Relaxed structures: RhPt

Shear strain was applied to RhPt between [0001] and [11-20]. The strain is the decrease of the right angle between them, in hundredths of a radian. Indices refer to the conventional cell of the ordered crystal (R-3m). On the cubic axes of the simpler crystal in which Rh and Pt aren't told apart, [0001] is of the type <111> and [11-20] is of the type <110>. Only the atoms relaxed in the strained cells.

RhPt (R-3m), +1.12% shear strain between [0001] and [11-20], relaxed in PBEsol (VASP):
{"group": "P-1", "cell": {"a": 2.725, "b": 2.725, "c": 4.693, "alpha": 89.7, "beta": 73.44, "gamma": 60.0}, "sites": [["Pt", "1g", 0, 0.5, 0.5], ["Rh", "1a", 0, 0, 0]]}

RhPt (R-3m), +2.25% shear strain between [0001] and [11-20], relaxed in PBEsol (VASP):
{"group": "P-1", "cell": {"a": 2.725, "b": 2.725, "c": 4.679, "alpha": 89.39, "beta": 73.71, "gamma": 60.0}, "sites": [["Pt", "1g", 0, 0.5, 0.5], ["Rh", "1a", 0, 0, 0]]}

RhPt (R-3m), +3.38% shear strain between [0001] and [11-20], relaxed in PBEsol (VASP):
{"group": "P-1", "cell": {"a": 2.725, "b": 2.725, "c": 4.664, "alpha": 89.08, "beta": 73.97, "gamma": 60.01}, "sites": [["Pt", "1g", 0, 0.5, 0.5], ["Rh", "1a", 0, 0, 0]]}
